K2CoAlF7 (Imma)

The starting structure is that of Na2NiAlF7 (Imma), with Ni replaced by Co, and Na replaced by K.

VASP relaxed the atoms and the lattice in PBE+U, with PBE PAW potentials (F, Al, K_sv, Co), a 520 eV cutoff, Gaussian smearing of 0.05 eV, U = 3.32 eV on Co d and 4×4×4 k-points along the computed cell's own vectors. r2SCAN was run once at that geometry, with no U, from the same starting spins. The spins are collinear and spin–orbit coupling is left out, so no moment has an orbital part. An atom's moment is the part within a sphere round it, so the atoms' moments needn't add up to the cell's. In a test, such moments on V to Ni lay typically 0.2 to 0.4 μB from measured ordered moments. In a test, a search of spin orders like the one below ended with antiparallel spins for three in four known antiferromagnets, and with parallel ones for seven in eight ferromagnets.

Computing times, on virtual CPUs of a shared Intel Xeon server
Method | k-points | Work | Runs | Total CPU time
PBE+U (VASP) | 4×4×4 | 1 cell of 22 atoms, relaxed | 5 | 5.3 h
r2SCAN (VASP) | 4×4×4 | 1 cell of 22 atoms, fixed geometry | 1 | 20 h
A total includes any relaxation, mostly from another method's geometry, and further runs for band edges, spin states, other properties or references, whose cells and meshes can differ.

The PBE+U formation energy is against the pure elements, each relaxed by the same method but with no U on Co. It includes the fitted corrections of Wang et al. (2021) that the Materials Project uses: −0.462 eV for each F and −1.638 eV for each Co. In a test on known compounds, such values lay typically 0.05 eV per atom from measured enthalpies, and over 0.18 in one case of ten. It doesn't show whether the crystal is stable against other compounds.

Property | Method and value
Net spin moment of the 22-atom cell | PBE+U gives 0.00 μB, r2SCAN gives 0.00 μB
Formation energy | PBE+U gives −3.223 eV/atom
Volume | PBE+U gives 14.22 Å³ per atom

In PBE+U the state given has antiparallel spins that cancel, and a gap at the computed k-points. Its spins started with sizes of 4 μB on Co. The crystal was first relaxed from a start with parallel spins, and one other pattern of signs was then tried at that geometry. That lay 9 meV per atom of Co below the first state, so it was relaxed in its turn and is the one given. The first had parallel spins, with a net moment of 6.00 μB for this cell. So small a difference leaves the true order open. The relaxation kept the symmetry of the atoms and their starting spins. Any distortions of under 0.02 Å were then averaged out.

The crystal is orthorhombic (Imma). Its 22-atom cell in extended XYZ format, in Å:
22
Lattice="-3.7605 5.2542 3.9597 3.7605 -5.2542 3.9597 3.7605 5.2542 -3.9597" pbc="T T T"
F 2.428 6.412 -0.593
F 2.428 1.158 0.593
F 3.76 2.627 2.861
F 3.76 -0.871 1.58
F 1.332 1.158 3.367
F 3.76 4.383 -1.58
F 0 2.627 1.099
F 0 6.126 2.38
F 0 0.871 5.539
F 2.428 4.096 0.593
F 5.093 1.158 0.593
F 1.332 -1.158 4.553
F 1.332 4.096 3.367
F -1.332 4.096 3.367
Al 0 0 3.96
Al 3.76 0 0
K 1.88 2.627 -1.98
K 1.88 -2.627 1.98
K 0 0 0
K 0 5.254 0
Co -1.88 2.627 1.98
Co 1.88 2.627 1.98

Spin moments in μB, in the same order of atoms:
PBE+U: 0.02 −0.02 0.00 0.00 −0.02 0.00 0.00 0.00 0.00 −0.02 0.02 0.02 −0.02 0.02 0.00 0.00 0.00 0.00 0.00 0.00 2.80 −2.80
r2SCAN: 0.03 −0.02 0.00 0.00 −0.03 0.00 0.00 0.00 0.00 −0.03 0.02 0.03 −0.02 0.02 0.00 0.00 0.00 0.00 0.00 0.00 2.78 −2.78